Relaxed structures: Rh3GeBi2

Films of Rh3GeBi2 were cut with (010) or (100) faces. Each has the bulk's composition, and bare surfaces. Indices refer to the conventional cell of the ordered crystal (Cmc21). The in-plane lattice was held at the bulk's, and all atoms relaxed.

Rh3GeBi2 (Cmc21), relaxed in r2SCAN+D3(BJ):
{"group": "Cmc2_1", "cell": {"a": 11.622, "b": 6.737, "c": 5.726}, "sites": [["Bi", "8b", 0.1734, 0.1699, 0.7123], ["Ge", "4a", 0, 0.2999, 0.3122], ["Rh", "4a", 0, 0.0443, 0.9994], ["Rh", "8b", 0.126, 0.4603, 0.0266]]}

The (010) surface of Rh3GeBi2 (Cmc21), 10.1 Å film, relaxed in r2SCAN:
36
Lattice="11.6962 0 0 0 5.7566 0 0 0 22.4515" pbc="T T F"
Ge 0 1.574 6.794
Bi 3.802 1.622 6.76
Bi 7.894 1.622 6.76
Rh 1.585 0.041 7.828
Rh 10.111 0.041 7.828
Rh 5.848 0.124 8.015
Rh 1.527 2.927 8.058
Rh 10.169 2.927 8.058
Rh 5.848 2.817 8.25
Bi 3.757 4.403 8.774
Bi 7.939 4.403 8.774
Ge 0 4.533 9.176
Bi 2.061 1.32 10.142
Ge 5.848 1.286 10.092
Bi 9.635 1.32 10.142
Rh 0 2.861 11.024
Rh 4.224 2.859 11.092
Rh 7.473 2.859 11.092
Rh 0 5.74 11.428
Rh 4.224 5.737 11.359
Rh 7.473 5.737 11.359
Bi 2.061 4.199 12.31
Bi 9.635 4.199 12.31
Ge 5.848 4.164 12.359
Ge 0 1.654 13.275
Bi 3.757 1.524 13.677
Bi 7.939 1.524 13.677
Rh 5.848 5.695 14.202
Rh 1.527 0.048 14.393
Rh 10.169 0.048 14.393
Rh 5.848 3.002 14.437
Rh 1.585 2.919 14.624
Rh 10.111 2.919 14.624
Ge 0 4.453 15.657
Bi 3.802 4.501 15.692
Bi 7.894 4.501 15.692

The (010) surface of Rh3GeBi2 (Cmc21), 10.1 Å film, relaxed in PBEsol:
36
Lattice="11.6217 0 0 0 5.7087 0 0 0 22.4515" pbc="T T F"
Ge 0 1.579 6.808
Bi 3.747 1.628 6.796
Bi 7.874 1.628 6.796
Rh 1.581 0.04 7.821
Rh 10.041 0.04 7.821
Rh 5.811 0.106 7.963
Rh 1.505 2.918 8.103
Rh 10.116 2.918 8.103
Rh 5.811 2.793 8.262
Bi 3.734 4.377 8.801
Bi 7.888 4.377 8.801
Ge 0 4.543 9.213
Ge 5.811 1.217 10.061
Bi 2.062 1.289 10.158
Bi 9.56 1.289 10.158
Rh 0 2.838 10.986
Rh 4.218 2.814 11.06
Rh 7.404 2.814 11.06
Rh 4.218 5.668 11.391
Rh 7.404 5.668 11.391
Rh 0 5.693 11.465
Bi 2.062 4.143 12.294
Bi 9.56 4.143 12.294
Ge 5.811 4.072 12.391
Ge 0 1.689 13.239
Bi 3.734 1.523 13.65
Bi 7.888 1.523 13.65
Rh 5.811 5.647 14.19
Rh 1.505 0.064 14.349
Rh 10.116 0.064 14.349
Rh 5.811 2.96 14.489
Rh 1.581 2.894 14.63
Rh 10.041 2.894 14.63
Ge 0 4.434 15.643
Bi 3.747 4.483 15.656
Bi 7.874 4.483 15.656

The (010) surface of Rh3GeBi2 (Cmc21), 10.1 Å film, relaxed in r2SCAN+D3(BJ):
36
Lattice="11.6221 0 0 0 5.7258 0 0 0 22.4515" pbc="T T F"
Ge 0 1.574 6.777
Bi 3.767 1.626 6.757
Bi 7.855 1.626 6.757
Rh 1.575 0.04 7.824
Rh 10.047 0.04 7.824
Rh 5.811 0.116 7.992
Rh 1.513 2.914 8.069
Rh 10.109 2.914 8.069
Rh 5.811 2.803 8.25
Bi 3.731 4.383 8.788
Bi 7.891 4.383 8.788
Ge 0 4.523 9.191
Bi 2.052 1.305 10.143
Ge 5.811 1.26 10.075
Bi 9.57 1.305 10.143
Rh 0 2.845 11.014
Rh 4.201 2.836 11.085
Rh 7.421 2.836 11.085
Rh 0 5.708 11.437
Rh 4.201 5.699 11.367
Rh 7.421 5.699 11.367
Bi 2.052 4.168 12.309
Bi 9.57 4.168 12.309
Ge 5.811 4.123 12.376
Ge 0 1.66 13.26
Bi 3.731 1.52 13.664
Bi 7.891 1.52 13.664
Rh 5.811 5.666 14.202
Rh 1.513 0.051 14.382
Rh 10.109 0.051 14.382
Rh 5.811 2.978 14.459
Rh 1.575 2.903 14.627
Rh 10.047 2.903 14.627
Ge 0 4.437 15.674
Bi 3.767 4.488 15.695
Bi 7.855 4.488 15.695

The (100) surface of Rh3GeBi2 (Cmc21), 11.6 Å film, relaxed in r2SCAN+D3(BJ):
24
Lattice="5.7258 0 0 0 6.7373 0 0 0 22.863" pbc="T T F"
Bi 4.073 2.067 6.404
Bi 1.21 4.67 6.404
Rh 0.108 0.214 7.242
Rh 2.971 6.524 7.242
Rh 5.71 3.112 8.432
Rh 2.847 3.625 8.432
Ge 1.768 1.384 8.545
Ge 4.631 5.353 8.545
Rh 0.176 0.238 10.061
Rh 3.039 6.5 10.061
Bi 4.138 2.268 10.504
Bi 1.275 4.469 10.504
Bi 1.275 1.1 12.359
Bi 4.138 5.637 12.359
Rh 3.039 3.131 12.802
Rh 0.176 3.606 12.802
Ge 4.631 1.985 14.318
Ge 1.768 4.753 14.318
Rh 2.847 0.257 14.431
Rh 5.71 6.481 14.431
Rh 2.971 3.155 15.621
Rh 0.108 3.582 15.621
Bi 1.21 1.301 16.459
Bi 4.073 5.436 16.459
